Magnetic moments of KEu2GaP2 (Ibam)

The starting structure is that of K2NaGaP2 (Ibam), with K replaced by Eu, and Na replaced by K.

VASP relaxed the atoms and the lattice in PBE+U, with PBE PAW potentials (P, K_sv, Ga_d, Eu), a 520 eV cutoff, Gaussian smearing of 0.1 eV, U = 6 eV on Eu f and 5×5×5 k-points along the computed cell's own vectors. The spins are collinear and spin–orbit coupling is left out, so no moment has an orbital part. An atom's moment is the part within a sphere round it, so the atoms' moments needn't add up to the cell's. In a test, a search of spin orders like the one below ended with antiparallel spins for three in four known antiferromagnets, and with parallel ones for seven in eight ferromagnets.

Computing times, on virtual CPUs of a shared server
Method | k-points | Work | Runs | Total CPU time
PBE+U (VASP) | 5×5×5 | 1 cell of 12 atoms, relaxed | 9 | 46 h
A total includes any relaxation, mostly from another method's geometry, and further runs for band edges, spin states, other properties or references, whose cells and meshes can differ.

A machine-learned potential finds that the relaxed structure, once disturbed, distorts and gains about 153 meV per atom or more. The atoms moved far, or the cell changed much in shape, as it relaxed. So its bonds may not be those of the starting structure. The PBE+U formation energy is against the pure elements, each relaxed by the same method, and has no fitted corrections. In a test on known compounds, such values lay typically 0.05 eV per atom from measured enthalpies, and over 0.18 in one case of ten. It doesn't show whether the crystal is stable against other compounds.

Property | Method and value
Net spin moment of the 12-atom cell | PBE+U gives 28.00 μB
Formation energy | PBE+U gives −0.541 eV/atom
Volume | PBE+U gives 27.18 Å³ per atom

In PBE+U the state given has parallel spins, and no gap or one of under 0.1 eV. Its spins started with sizes of 7 μB on Eu. The crystal was first relaxed from a start with parallel spins, and two other patterns of signs were then tried at that geometry. The first state is the one given. The nearest other had antiparallel spins that cancel, and lay 2 meV per atom of Eu above it. So small a difference leaves the true order open. The relaxation kept the symmetry of the atoms and their starting spins. Any distortions of under 0.02 Å were then averaged out.

The crystal is orthorhombic, Ibam (No. 72), with a = 6.406 Å, b = 16.590 Å, c = 6.138 Å. These and the sites are of the conventional cell, and the computed one has 12 atoms.

Element | Site | Position | Spin moment in PBE+U (μB)
P | 8j | 0.2506, 0.1408, 0 | −0.06
K | 4a | 0, 0, 1/4 | 0.00
Ga | 4b | 0, 1/2, 1/4 | 0.00
Eu | 8j | 0.2313, 0.3227, 0 | 6.72